Relaxed structures: CuInSSe

Films of CuInSSe with (010) faces were cut to different thicknesses. Each has the bulk's composition, and bare surfaces. Indices refer to the conventional cell of the ordered crystal (Cc). The in-plane lattice was held at the bulk's, and all atoms relaxed.

CuInSSe (Cc), relaxed in PBE (GPAW):
{"group": "Cc", "cell": {"a": 8.091, "b": 8.098, "c": 7.034, "beta": 125.09}, "sites": [["Cu", "4a", 0.3849, 0.391, 0.9994], ["In", "4a", 0.3665, 0.1292, 0.5004], ["S", "4a", 0.4846, 0.3874, 0.7499], ["Se", "4a", 0.014, 0.358, 0.7502]]}

The (010) surface of CuInSSe (Cc), 4.0 Å film, relaxed in PBE (GPAW):
8
Lattice="7.0367 -0.0004 0 -2.3812 6.6182 0 0 0 15.3093" pbc="T T F"
S 2.854 2.051 6.431
Se 5.014 4.884 6.541
In 1.058 0.634 7.272
Cu 2.739 4.011 7.471
Cu 3.93 0.702 7.838
In -0.133 3.944 8.037
Se 6.205 1.575 8.768
S 1.663 5.361 8.879

The (010) surface of CuInSSe (Cc), 8.1 Å film, relaxed in PBE (GPAW):
16
Lattice="7.0367 -0.0004 0 -2.3812 6.6182 0 0 0 19.3591" pbc="T T F"
S 3.027 1.855 6.458
Se 5.149 4.912 6.488
In 0.992 0.765 7.129
Cu 3.053 3.937 7.244
Cu 3.847 0.829 8.325
S 1.693 5.127 8.593
In -0.663 4.177 8.683
Se 6.231 1.559 8.846
Se 2.713 1.559 10.513
In 2.856 4.177 10.676
S -1.825 5.128 10.766
Cu 0.329 0.829 11.034
Cu -0.465 3.937 12.115
In 4.511 0.765 12.23
S -0.491 1.856 12.901
Se 1.63 4.912 12.872

The (010) surface of CuInSSe (Cc), 12.1 Å film, relaxed in PBE (GPAW):
24
Lattice="7.0367 -0.0004 0 -2.3812 6.6182 0 0 0 23.4089" pbc="T T F"
S 3.052 1.861 6.468
Se 5.175 4.895 6.489
In 1.028 0.745 7.126
Cu 3.072 3.941 7.257
Cu 3.874 0.823 8.321
S 1.705 5.133 8.599
In -0.64 4.149 8.684
Se 6.253 1.535 8.818
Se 2.812 1.601 10.522
In 2.888 4.237 10.678
Cu 0.494 0.761 10.812
S -1.754 5.061 10.786
S -0.564 1.752 12.623
Cu -0.697 4.07 12.597
In 4.078 0.928 12.731
Se 1.621 4.91 12.887
Se 5.063 4.844 14.591
In 0.551 0.839 14.724
S 2.896 1.824 14.81
Cu 2.683 4.133 15.088
Cu 4.263 0.632 16.151
In -0.162 4.054 16.283
Se 6.366 1.586 16.92
S 1.862 5.17 16.941
